Computed properties of MgPd5Ag4 (P4/mmm)

The starting structure is a calculated one from the Alexandria database (agm006116115).

Our DFT code relaxed the cell in r2SCAN, with our DFT code's soft PAW datasets, plane waves to 500 eV, Gaussian smearing of 0.1 eV. That geometry also served for the hybrid HSE06 (our DFT code) and the hybrid HISS (our DFT code). A copy was also relaxed with PBEsol (our DFT code).

Computing times, on virtual CPUs of a shared AMD EPYC server
Method | k-points | One run
r2SCAN (our DFT code) | 10×10×2 | 76 s on 1 CPU
r2SCAN (VASP) | 10×10×2 | not given
PBEsol (our DFT code) | 10×10×2 | 44 s on 1 CPU
r2SCAN+SOC (our DFT code) | 10×10×2 | 78 s on 2 CPUs
HSE06 (our DFT code) | 10×10×2 | 46 s on 8 CPUs
HISS (our DFT code) | 10×10×2 | 48 s on 8 CPUs
One run is the wall time to compute the 10-atom cell from scratch, at fixed geometry with those k-points, plus any analysis of its bands, orbitals and charges, which differs between methods.

HSE06 tends to make a metal's bands too wide and its moments too large, so a GGA is often nearer to measurement. HISS tends to make a metal's bands too wide and its moments too large, so a GGA is often nearer to measurement. HISS is a doubly range-separated hybrid on PBE, with exact exchange only at middle range. The density of states is a broadened average over interpolated bands, and can be 20% or more from the value at the Fermi level itself.

data_MgPd5Ag4
_symmetry_space_group_name_H-M 'P4/mmm'
_symmetry_Int_Tables_number 123
_cell_length_a 3.159
_cell_length_b 3.159
_cell_length_c 16.019
_cell_angle_alpha 90
_cell_angle_beta 90
_cell_angle_gamma 90
loop_
_atom_site_label
_atom_site_fract_x
_atom_site_fract_y
_atom_site_fract_z
Mg1 0 0 0
Pd1 0.5 0.5 0.5
Pd2 0.5 0.5 0.0936
Pd3 0.5 0.5 0.2979
Ag1 0 0 0.1983
Ag2 0 0 0.3993

At 0 K, PBEsol finds no imaginary vibration at the zone centre.

Property | Method and value
Formation energy (eV/atom) | r2SCAN gives −0.206, PBEsol gives −0.166
Volume per atom (Å³) | r2SCAN gives 15.98, PBEsol gives 15.56
Bulk modulus (GPa) | PBEsol gives 143
Density of states at E_F (states/eV per atom) | r2SCAN gives 0.25, HSE06 gives 0.18, PBEsol gives 0.29, HISS gives 0.17
Shear modulus (GPa) | PBEsol gives 36
Highest phonon at Γ (cm⁻¹) | PBEsol gives 279

It has no band gap in r2SCAN. It has none in HSE06 or HISS either. The machine-learned potential PET-MAD-S 1.6 has no result, as it relaxes the parent to another structure.